Relaxed structures from a DFT study of C on B's site in BN (F-43m)

They can include metastable forms and reference structures, such as a clean host or a free molecule. Learned potentials proposed many of the starting structures, and made any amorphous part.

A periodic cell (B63CN64, charge +1), relaxed in r2SCAN:
128
Lattice="-7.2194 0 7.2194 0 7.2194 7.2194 -7.2194 7.2194 0" pbc="T T T"
B -1.811 1.811 0.021
B -3.61 3.609 0.007
B -5.408 5.407 0.021
B -1.811 0.02 1.812
B -3.614 1.808 1.81
B -0.02 1.81 1.811
B -5.411 3.605 1.809
B -1.809 3.614 1.81
B -7.2 5.408 1.811
B -3.606 5.41 1.809
B -5.409 7.198 1.81
N -2.708 2.707 2.707
N -4.511 4.51 2.708
N -6.315 6.315 2.707
N -8.123 8.123 2.707
B -3.61 0.005 3.61
B -5.411 1.808 3.606
B -1.809 1.808 3.615
B -7.214 3.609 3.61
B -3.609 3.609 3.611
B -0.005 3.609 3.61
B -9.023 5.416 3.612
B -5.41 5.41 3.615
B -1.809 5.411 3.607
B -7.219 7.219 3.616
B -3.61 7.214 3.61
B -5.416 9.021 3.611
N -4.512 2.707 4.511
N -6.316 4.511 4.511
N -2.707 4.511 4.511
N -8.121 6.317 4.511
N -4.511 6.316 4.511
N -9.927 8.121 4.512
N -6.317 8.121 4.511
N -8.123 9.926 4.511
B -5.409 0.02 5.409
B -7.2 1.81 5.41
B -3.606 1.808 5.412
B -9.022 3.61 5.417
B -5.41 3.613 5.412
B -1.808 3.605 5.412
B -10.828 5.416 5.417
B -7.218 5.415 5.417
B -3.613 5.41 5.412
B -0.019 5.408 5.41
B -9.023 7.219 5.417
B -5.416 7.218 5.416
B -1.81 7.199 5.409
B -7.22 9.023 5.416
B -3.61 9.022 5.417
B -5.416 10.827 5.417
N -6.316 2.707 6.314
N -8.121 4.511 6.317
N -4.512 4.512 6.316
N -9.927 6.316 6.317
N -6.317 6.316 6.316
N -2.707 6.315 6.315
N -11.731 8.123 6.314
N -8.121 8.121 6.316
N -4.511 8.121 6.316
N -9.927 9.926 6.316
N -6.317 9.926 6.317
N -8.123 11.731 6.315
B -5.409 1.81 7.2
B -7.219 3.615 7.22
B -3.61 3.609 7.215
B -9.023 5.416 7.221
B -5.416 5.415 7.22
B -1.81 5.409 7.2
B -10.823 7.219 7.22
B -7.219 7.219 7.22
B -3.615 7.219 7.22
C 0 7.218 7.218
B -9.023 9.022 7.219
B -5.415 9.022 7.221
B -7.219 10.823 7.22
N -8.124 2.707 8.123
N -9.927 4.512 8.121
N -6.318 4.511 8.12
N -11.731 6.315 8.122
N -8.121 6.317 8.121
N -4.512 6.317 8.12
N -13.57 8.087 8.087
N -9.927 8.121 8.12
N -6.317 8.121 8.121
N -2.707 8.123 8.123
N -11.739 9.919 8.12
N -8.121 9.927 8.12
N -4.512 9.926 8.122
N -9.919 11.738 8.12
N -6.315 11.73 8.123
N -8.089 13.569 8.089
B -5.417 3.61 9.023
B -7.22 5.415 9.024
B -3.611 5.416 9.023
B -9.023 7.219 9.024
B -5.416 7.22 9.023
B -10.828 9.022 9.023
B -7.218 9.023 9.024
B -9.022 10.827 9.023
N -8.122 4.512 9.927
N -9.927 6.316 9.925
N -6.317 6.317 9.926
N -11.739 8.119 9.918
N -8.121 8.121 9.926
N -4.512 8.121 9.926
N -13.537 9.919 9.918
N -9.926 9.926 9.925
N -6.316 9.926 9.926
N -11.732 11.731 9.925
N -8.121 11.738 9.919
N -9.92 13.537 9.919
B -5.416 5.416 10.828
B -7.219 7.219 10.824
B -9.023 9.021 10.828
B -10.829 10.828 10.83
N -8.123 6.315 11.73
N -9.92 8.119 11.737
N -6.315 8.123 11.73
N -11.732 9.925 11.731
N -8.121 9.919 11.737
N -13.537 11.737 11.737
N -9.926 11.731 11.731
N -11.738 13.537 11.737
N -9.92 9.919 13.537
N -11.738 11.738 13.537
N -8.089 8.088 13.569
N -13.568 13.568 13.569

A periodic cell (B63CN64, charge -1), relaxed in r2SCAN:
128
Lattice="-7.2194 0 7.2194 0 7.2194 7.2194 -7.2194 7.2194 0" pbc="T T T"
B -1.798 1.786 0.013
B -5.434 5.424 0.012
B -3.602 1.8 1.8
B -0.01 1.788 1.799
B -5.433 7.211 1.799
N -2.703 2.709 2.702
N -4.511 4.518 2.701
N -6.324 6.318 2.703
N -8.122 8.115 2.703
B -3.607 3.614 3.607
B -5.421 5.421 3.603
B -7.222 7.218 3.601
B -9.019 9.019 3.602
B -5.417 9.022 3.607
N -4.505 2.715 4.505
N -6.314 4.519 4.505
N -2.703 4.517 4.509
N -8.123 6.316 4.51
N -4.511 6.321 4.508
N -9.92 8.126 4.504
N -6.317 8.122 4.511
N -8.119 9.93 4.508
B -5.416 0.032 5.416
B -7.185 1.801 5.42
B -9.019 3.605 5.413
B -5.41 3.627 5.411
B -10.833 5.42 5.413
B -7.218 5.417 5.409
B -3.602 5.42 5.421
B -0.012 5.422 5.435
B -9.023 7.221 5.409
B -5.413 7.221 5.414
B -1.799 7.208 5.435
B -10.813 9.029 5.411
B -7.219 9.027 5.414
B -3.607 9.022 5.418
B -9.019 10.838 5.421
B -5.417 10.833 5.418
N -6.305 2.746 6.306
N -8.121 4.516 6.314
N -4.506 4.52 6.313
N -9.924 6.319 6.315
N -6.316 6.319 6.315
N -2.706 6.316 6.323
N -11.694 8.134 6.305
N -8.121 8.124 6.315
N -4.513 8.122 6.317
N -9.92 9.933 6.312
N -6.318 9.928 6.316
N -8.123 11.734 6.323
C -6.859 0.361 6.86
B -5.418 1.803 7.186
B -10.828 3.611 7.218
B -7.21 3.617 7.212
B -9.024 5.416 7.215
B -5.409 5.416 7.219
B -10.823 7.23 7.212
B -7.217 7.223 7.218
B -3.601 7.217 7.223
B -9.024 9.031 7.219
B -5.413 9.027 7.219
B -10.827 10.831 7.228
B -7.222 10.839 7.223
B -9.014 12.645 7.268
N -8.118 2.705 8.117
N -9.925 4.514 8.118
N -6.315 4.516 8.121
N -11.735 6.321 8.118
N -8.12 6.319 8.119
N -4.511 6.316 8.123
N -13.518 8.142 8.098
N -9.924 8.124 8.12
N -6.316 8.123 8.12
N -2.705 8.116 8.122
N -11.722 9.936 8.117
N -8.124 9.928 8.122
N -4.51 9.93 8.118
N -9.948 11.711 8.127
N -6.324 11.736 8.121
N -8.214 13.445 8.211
B -9.021 3.608 9.022
B -10.831 5.419 9.022
B -7.215 5.416 9.024
B -9.023 7.225 9.024
B -5.408 7.221 9.024
B -10.834 9.028 9.02
B -7.218 9.031 9.024
B -12.63 10.825 9.02
B -9.033 10.829 9.034
B -5.421 10.838 9.02
B -10.83 12.626 9.034
B -7.267 12.646 9.014
B -9.013 14.391 9.014
N -8.119 4.514 9.924
N -9.925 6.321 9.924
N -6.315 6.318 9.922
N -11.739 8.121 9.919
N -8.121 8.124 9.922
N -4.506 8.126 9.919
N -13.538 9.919 9.919
N -9.932 9.919 9.931
N -6.314 9.934 9.919
N -11.74 11.727 9.932
N -8.128 11.711 9.947
N -9.948 13.531 9.947
B -7.217 3.612 10.829
B -9.021 5.418 10.832
B -10.828 7.222 10.83
B -7.211 7.229 10.823
B -9.019 9.028 10.835
B -5.41 9.029 10.815
B -10.832 10.826 10.833
B -7.227 10.831 10.829
B -12.631 12.639 10.835
B -9.032 12.627 10.831
B -10.828 14.432 10.829
N -8.119 6.321 11.734
N -9.92 8.122 11.74
N -6.306 8.132 11.692
N -11.734 9.925 11.733
N -8.118 9.935 11.723
N -13.538 11.739 11.74
N -9.932 11.726 11.739
N -11.723 13.54 11.723
N -8.101 8.139 13.518
N -9.919 9.919 13.536
N -11.74 11.74 13.536
N -13.52 13.559 13.517

A periodic cell (B63CN64, atomic moments summing to 0.7 μB), relaxed in r2SCAN:
128
Lattice="-7.2194 0 7.2194 0 7.2194 7.2194 -7.2194 7.2194 0" pbc="T T T"
B -1.792 1.8 0.02
B -3.606 3.612 0.007
B -5.418 5.426 0.021
B -1.793 0.018 1.802
B -3.608 1.806 1.808
B -5.412 3.61 1.808
B -7.2 5.425 1.802
B -3.612 5.418 1.805
N -2.705 2.705 2.705
N -4.513 4.513 2.706
N -6.314 6.327 2.702
N -8.111 8.124 2.703
B -5.412 1.806 3.613
B -7.214 3.612 3.614
B -3.611 3.606 3.609
B -9.017 5.421 3.613
B -5.415 5.42 3.608
B -1.809 5.408 3.603
B -10.826 7.224 3.614
B -7.214 7.224 3.608
B -9.018 9.022 3.608
N -4.513 2.706 4.514
N -6.315 4.513 4.512
N -2.712 4.506 4.506
N -8.117 6.32 4.513
N -4.513 6.317 4.511
N -9.925 8.121 4.512
N -6.312 8.126 4.513
N -8.12 9.924 4.51
B -5.418 0.018 5.428
B -7.2 1.801 5.428
B -9.018 3.612 5.422
B -5.415 3.607 5.421
B -1.809 3.599 5.41
B -10.825 5.421 5.423
B -7.217 5.416 5.418
B -3.619 5.409 5.41
B -0.016 5.388 5.391
B -9.021 7.221 5.418
B -5.414 7.221 5.415
B -1.83 7.201 5.391
B -10.831 9.023 5.42
B -7.218 9.023 5.415
B -3.605 9.027 5.421
B -5.412 10.833 5.421
N -6.312 2.703 6.326
N -8.117 4.513 6.32
N -4.513 4.511 6.316
N -9.924 6.321 6.321
N -6.314 6.318 6.318
N -2.719 6.308 6.309
N -11.734 8.124 6.325
N -8.119 8.123 6.32
N -4.509 8.123 6.318
N -9.927 9.925 6.316
N -6.316 9.928 6.317
N -8.129 11.719 6.308
C -0.175 7.043 7.048
B -7.214 3.606 7.225
B -9.021 5.416 7.222
B -5.413 5.412 7.222
B -1.828 5.389 7.204
B -10.832 7.224 7.226
B -7.217 7.219 7.222
B -3.612 7.217 7.218
B -9.025 9.024 7.222
B -5.413 9.025 7.221
B -10.826 10.831 7.225
B -7.221 10.825 7.219
B -12.625 9.03 7.263
N -8.111 2.703 8.124
N -9.925 4.513 8.122
N -6.312 4.512 8.126
N -11.734 6.326 8.124
N -8.12 6.319 8.123
N -4.508 6.317 8.122
N -9.924 8.125 8.126
N -6.314 8.123 8.124
N -2.704 8.121 8.121
N -8.12 9.928 8.122
N -4.51 9.927 8.121
N -11.705 9.952 8.131
N -9.927 11.731 8.123
N -6.316 11.734 8.121
N -8.131 13.526 8.068
N -13.434 8.222 8.221
B -9.018 3.606 9.024
B -7.217 5.413 9.025
B -9.024 7.22 9.027
B -5.413 7.218 9.026
B -12.626 7.261 9.032
B -14.397 9.03 9.031
B -10.821 9.033 9.035
B -7.218 9.025 9.027
B -12.623 10.836 9.036
B -9.019 10.833 9.027
B -10.824 12.638 9.028
N -8.121 4.511 9.924
N -9.927 6.316 9.925
N -6.316 6.318 9.928
N -8.119 8.123 9.928
N -4.511 8.122 9.927
N -9.914 9.934 9.934
N -6.315 9.928 9.928
N -11.722 11.742 9.936
N -8.115 11.744 9.92
N -9.913 13.542 9.92
N -11.704 8.13 9.952
N -13.527 9.952 9.952
B -10.825 7.222 10.834
B -7.221 7.217 10.828
B -12.623 9.034 10.838
B -9.019 9.026 10.835
B -14.435 10.831 10.832
B -10.821 10.835 10.837
B -12.631 12.639 10.835
N -8.128 6.309 11.72
N -9.926 8.124 11.731
N -6.316 8.122 11.735
N -11.723 9.935 11.742
N -8.116 9.92 11.744
N -13.533 11.73 11.73
N -9.921 11.737 11.736
N -11.736 13.541 11.744
N -8.13 8.068 13.527
N -9.913 9.92 13.542
N -11.737 11.744 13.542
N -13.589 13.527 13.528

A periodic cell (B63CN64, charge -1), relaxed in r2SCAN:
128
Lattice="-7.2194 0 7.2194 0 7.2194 7.2194 -7.2194 7.2194 0" pbc="T T T"
B -1.782 0.029 1.784
B -3.604 1.817 1.796
B -5.41 3.625 1.794
B -7.2 5.439 1.783
N -2.702 2.717 2.693
N -4.51 4.525 2.694
N -6.315 6.337 2.689
N -8.11 8.134 2.692
B -3.603 0.012 3.603
B -5.409 1.816 3.605
B -1.79 1.818 3.597
B -7.214 3.622 3.6
B -3.607 3.619 3.598
B -9.017 5.431 3.598
B -5.42 5.431 3.591
B -7.214 7.236 3.593
N -4.509 2.719 4.503
N -6.318 4.523 4.5
N -2.711 4.52 4.497
N -8.117 6.33 4.502
N -4.521 6.327 4.494
N -9.919 8.135 4.5
N -6.314 8.138 4.5
N -8.118 9.94 4.502
B -5.388 0.03 5.42
B -7.199 1.804 5.416
B -3.606 1.816 5.414
B -9.017 3.619 5.409
B -5.42 3.612 5.412
B -1.801 3.615 5.403
B -10.824 5.431 5.411
B -7.218 5.426 5.406
B -3.627 5.421 5.399
B -9.019 7.234 5.406
B -5.418 7.234 5.401
B -7.218 9.044 5.402
B -0.225 5.667 5.643
N -6.315 2.71 6.313
N -8.117 4.522 6.308
N -4.52 4.518 6.304
N -9.916 6.332 6.309
N -6.316 6.329 6.307
N -2.748 6.321 6.299
N -11.716 8.144 6.314
N -8.118 8.136 6.308
N -4.518 8.138 6.306
N -9.926 9.937 6.304
N -6.319 9.945 6.304
N -8.164 11.716 6.335
C -0.335 6.828 6.809
B -9.003 1.801 7.225
B -10.821 3.623 7.209
B -7.212 3.612 7.214
B -3.617 3.615 7.218
B -12.611 5.442 7.228
B -9.018 5.427 7.212
B -5.416 5.422 7.214
B -1.861 5.385 7.218
B -10.824 7.237 7.215
B -7.218 7.232 7.212
B -3.624 7.227 7.206
B -9.024 9.039 7.211
B -5.418 9.044 7.206
B -7.223 10.842 7.203
B -12.64 9.022 7.259
N -8.11 2.712 8.109
N -9.919 4.522 8.111
N -6.313 4.524 8.114
N -11.715 6.337 8.12
N -8.119 6.331 8.113
N -4.516 6.329 8.117
N -9.919 8.139 8.115
N -6.316 8.136 8.113
N -2.703 8.129 8.107
N -8.119 9.94 8.115
N -4.508 9.94 8.109
N -11.709 9.957 8.119
N -9.952 11.734 8.122
N -6.311 11.749 8.107
N -8.14 13.519 8.068
N -13.451 8.216 8.192
B -9.008 3.616 9.014
B -10.825 5.434 9.014
B -7.216 5.424 9.022
B -3.614 5.423 9.026
B -9.024 7.233 9.018
B -5.417 7.228 9.022
B -12.641 7.278 8.999
B -14.384 9.026 9.004
B -10.825 9.043 9.024
B -7.22 9.038 9.016
B -12.624 10.841 9.028
B -9.025 10.843 9.016
N -8.118 4.524 9.915
N -9.927 6.328 9.914
N -6.318 6.329 9.921
N -11.709 8.139 9.934
N -8.119 8.139 9.916
N -4.508 8.134 9.916
N -9.915 9.946 9.921
N -6.312 9.938 9.916
N -13.528 9.954 9.932
N -11.72 11.752 9.92
N -8.117 11.752 9.907
N -9.911 13.553 9.906
B -9.02 5.423 10.812
B -10.836 7.238 10.814
B -7.224 7.224 10.82
B -12.624 9.049 10.82
B -9.026 9.038 10.82
B -10.826 10.847 10.825
B -14.406 10.86 10.839
B -12.65 12.626 10.846
N -8.165 6.359 11.691
N -9.95 8.145 11.709
N -6.31 8.129 11.726
N -11.718 9.942 11.73
N -8.117 9.931 11.727
N -13.503 11.714 11.69
N -9.917 11.747 11.724
N -11.723 13.551 11.729
B -9.082 7.239 12.583
B -10.834 9.043 12.622
B -12.649 10.869 12.603
N -8.137 8.09 13.496
N -9.911 9.927 13.527
N -11.724 11.751 13.53
N -13.463 13.57 13.545

A periodic cell (B139CN140, charge +1), relaxed in r2SCAN:
280
Lattice="0 -10.829 -7.2194 10.829 7.2194 0 7.2194 0 10.829" pbc="T T T"
N 0.87 -9.959 -6.35
N 2.697 -8.132 -6.32
N 9.96 -4.479 -6.35
B 3.609 -9.027 -5.418
B 1.802 -7.22 -5.417
B 5.414 -7.219 -5.416
B 7.22 -5.411 -5.417
B 9.018 -3.588 -5.408
B 10.807 -1.799 -5.408
N 2.697 -9.93 -4.523
N 0.899 -8.133 -4.522
N 4.509 -8.124 -4.516
N 2.704 -6.32 -4.514
N 6.319 -6.314 -4.516
N 4.509 -4.512 -4.511
N 8.132 -4.508 -4.522
N 6.315 -2.706 -4.511
N 9.924 -2.705 -4.512
B 1.802 -9.027 -3.611
B 3.609 -7.22 -3.611
B 7.221 -7.217 -3.613
B 1.803 -5.415 -3.609
B 5.414 -5.414 -3.61
B 9.027 -5.411 -3.612
B 3.607 -3.609 -3.607
B 7.218 -3.606 -3.609
B 10.829 -3.61 -3.604
B 5.411 -1.803 -3.607
B 9.018 -1.8 -3.602
B 10.825 -0.002 -3.61
N 2.706 -8.126 -2.71
N 6.317 -8.121 -2.71
N 4.512 -6.318 -2.708
N 8.125 -6.314 -2.712
N 2.704 -4.51 -2.704
N 6.318 -4.511 -2.709
N 9.928 -4.511 -2.709
N 4.508 -2.704 -2.704
N 8.121 -2.707 -2.707
N 11.732 -2.709 -2.708
N 6.314 -0.901 -2.706
N 9.926 -0.903 -2.707
N 8.12 0.903 -2.706
N 11.73 0.899 -2.709
B 3.61 -9.026 -1.805
B 5.416 -7.22 -1.805
B 3.609 -5.415 -1.804
B 7.221 -5.414 -1.806
B 10.831 -5.414 -1.805
B 1.802 -3.609 -1.801
B 5.414 -3.608 -1.804
B 9.024 -3.609 -1.803
B 12.635 -3.611 -1.803
B 3.607 -1.802 -1.801
B 7.218 -1.803 -1.803
B 10.829 -1.805 -1.802
B 5.415 0.001 -1.804
B 9.022 0 -1.804
B 12.634 -0.003 -1.805
B 7.218 1.805 -1.805
B 10.828 1.801 -1.805
N 4.515 -8.126 -0.9
N 8.123 -8.12 -0.905
N 2.708 -6.32 -0.902
N 6.318 -6.319 -0.901
N 9.928 -6.316 -0.905
N 4.511 -4.511 -0.902
N 8.122 -4.512 -0.903
N 11.733 -4.512 -0.903
N 2.698 -2.698 -0.898
N 6.316 -2.707 -0.902
N 9.927 -2.707 -0.903
N 13.54 -2.709 -0.9
N 0.869 -0.869 -0.869
N 4.51 -0.901 -0.901
N 8.121 -0.902 -0.902
N 11.733 -0.904 -0.902
N 6.316 0.904 -0.903
N 9.926 0.901 -0.903
N 8.122 2.708 -0.903
N 11.731 2.707 -0.902
N 9.925 4.512 -0.904
B 5.418 -9.027 0
B 3.612 -7.223 0.001
B 7.223 -7.219 -0.001
B 5.415 -5.416 0.001
B 9.026 -5.413 -0.002
B 12.634 -5.415 -0.002
B 3.61 -3.611 0.004
B 7.22 -3.609 0
B 10.829 -3.61 0
B 14.44 -3.614 0
B 1.811 -1.812 0.021
B 5.417 -1.805 0.001
B 9.024 -1.805 0.001
B 12.635 -1.807 0.001
C 0 0 0
B 3.616 0 0
B 7.219 0 0
B 10.83 -0.002 0.001
B 5.416 1.806 -0.001
B 9.024 1.802 0
B 12.635 1.801 0.001
B 7.22 3.611 -0.004
B 10.83 3.603 0
B 9.018 5.409 -0.021
N 6.321 -8.132 0.912
N 4.515 -6.322 0.905
N 8.122 -6.317 0.902
N 11.732 -6.316 0.901
N 2.709 -4.514 0.903
N 6.317 -4.513 0.903
N 9.927 -4.512 0.902
N 13.537 -4.513 0.902
N 4.512 -2.708 0.903
N 8.122 -2.707 0.902
N 11.732 -2.708 0.902
N 15.352 -2.711 0.912
N 2.707 -0.905 0.905
N 6.317 -0.902 0.902
N 9.927 -0.903 0.903
N 13.541 -0.907 0.905
N 4.511 0.902 0.901
N 8.122 0.903 0.901
N 11.734 0.901 0.903
N 6.319 2.711 0.901
N 9.928 2.708 0.901
N 8.132 4.523 0.899
N 11.734 4.512 0.905
B 7.241 -9.018 1.798
B 5.418 -7.222 1.808
B 9.029 -7.212 1.799
B 3.613 -5.418 1.807
B 7.22 -5.413 1.805
B 10.829 -5.413 1.803
B 5.416 -3.612 1.806
B 9.024 -3.609 1.804
B 12.632 -3.61 1.805
B 16.238 -3.631 1.799
B 3.617 -1.811 1.81
B 7.22 -1.805 1.805
B 10.829 -1.805 1.805
B 14.441 -1.808 1.808
B 1.811 -0.022 1.811
B 5.417 0 1.804
B 9.025 0 1.804
B 12.636 -0.003 1.806
B 7.221 1.806 1.803
B 10.831 1.802 1.805
B 9.028 3.611 1.802
B 12.64 3.601 1.81
B 10.851 5.408 1.811
N 6.35 -9.96 2.74
N 8.124 -8.122 2.705
N 6.318 -6.319 2.709
N 9.926 -6.317 2.707
N 4.513 -4.515 2.709
N 8.122 -4.512 2.707
N 11.73 -4.512 2.707
N 15.341 -4.514 2.705
N 6.317 -2.708 2.707
N 9.926 -2.707 2.708
N 13.537 -2.709 2.709
N 4.513 -0.903 2.707
N 8.122 -0.902 2.707
N 11.732 -0.903 2.708
N 15.352 -0.914 2.712
N 6.317 0.903 2.705
N 9.928 0.903 2.707
N 13.54 0.898 2.709
N 8.124 2.712 2.703
N 11.733 2.706 2.707
N 9.931 4.523 2.696
N 13.539 4.509 2.708
N 11.734 6.314 2.707
B 9.03 -9.018 3.588
B 7.219 -7.213 3.61
B 10.828 -7.219 3.606
B 5.415 -5.414 3.611
B 9.024 -5.412 3.609
B 12.63 -5.414 3.609
B 7.219 -3.61 3.61
B 10.828 -3.609 3.61
B 14.432 -3.609 3.61
B 5.416 -1.807 3.61
B 9.024 -1.804 3.609
B 12.631 -1.805 3.611
B 16.238 -1.8 3.632
B 3.61 -0.004 3.608
B 7.221 0 3.608
B 10.829 0 3.61
B 14.439 -0.002 3.613
B 5.415 1.805 3.607
B 9.026 1.807 3.607
B 12.636 1.802 3.611
B 10.833 3.61 3.608
B 14.442 3.606 3.612
B 12.64 5.409 3.615
N 8.12 -6.318 4.512
N 11.728 -6.319 4.511
N 6.317 -4.513 4.514
N 9.925 -4.512 4.513
N 13.536 -4.511 4.512
N 4.513 -2.709 4.513
N 8.121 -2.707 4.513
N 11.73 -2.706 4.514
N 15.341 -2.705 4.515
N 6.317 -0.903 4.511
N 9.926 -0.902 4.513
N 13.536 -0.902 4.514
N 17.144 -0.903 4.515
N 4.51 0.901 4.509
N 8.123 0.905 4.51
N 11.732 0.903 4.513
N 15.341 0.901 4.513
N 9.928 2.711 4.508
N 13.538 2.705 4.513
N 11.732 4.512 4.511
N 13.537 6.316 4.512
B 7.218 -5.413 5.416
B 10.827 -5.414 5.415
B 5.414 -3.612 5.415
B 9.023 -3.608 5.416
B 12.63 -3.609 5.416
B 7.219 -1.805 5.412
B 10.826 -1.803 5.417
B 14.431 -1.8 5.421
B 5.415 -0.001 5.411
B 9.024 0.002 5.412
B 12.631 0.001 5.417
B 16.238 0.006 5.421
B 7.22 1.806 5.411
B 10.83 1.807 5.412
B 14.438 1.804 5.416
B 9.026 3.612 5.411
B 12.635 3.608 5.413
B 14.44 5.412 5.414
N 8.12 -4.51 6.32
N 6.317 -2.707 6.317
N 9.923 -2.704 6.322
N 8.121 -0.901 6.318
N 11.728 -0.901 6.321
N 15.338 -0.901 6.32
N 6.318 0.902 6.316
N 9.926 0.904 6.316
N 13.534 0.903 6.319
N 17.145 0.902 6.318
N 11.732 2.709 6.315
N 15.34 2.706 6.317
N 13.536 4.511 6.316
N 15.341 6.316 6.316
B 7.216 -3.609 7.22
B 9.021 -1.801 7.221
B 7.22 0 7.212
B 10.827 0.004 7.22
B 14.435 0.002 7.222
B 9.029 1.811 7.211
B 12.633 1.806 7.218
B 16.241 1.804 7.22
B 10.831 3.612 7.216
B 14.436 3.607 7.217
B 16.239 5.409 7.213
N 8.118 -2.698 8.132
N 6.315 -0.904 8.122
N 9.916 -0.898 8.133
N 8.124 0.905 8.122
N 11.73 0.903 8.122
N 9.928 2.71 8.119
N 13.535 2.707 8.121
N 17.145 2.707 8.122
N 15.339 4.51 8.12
B 7.198 -1.811 9.018
B 9.03 0.021 9.018
B 10.835 1.811 9.019
B 12.633 3.61 9.021
B 16.238 3.603 9.019
B 14.432 5.409 9.019
N 9.926 0.905 9.924
N 11.731 2.708 9.926
N 13.536 4.513 9.926
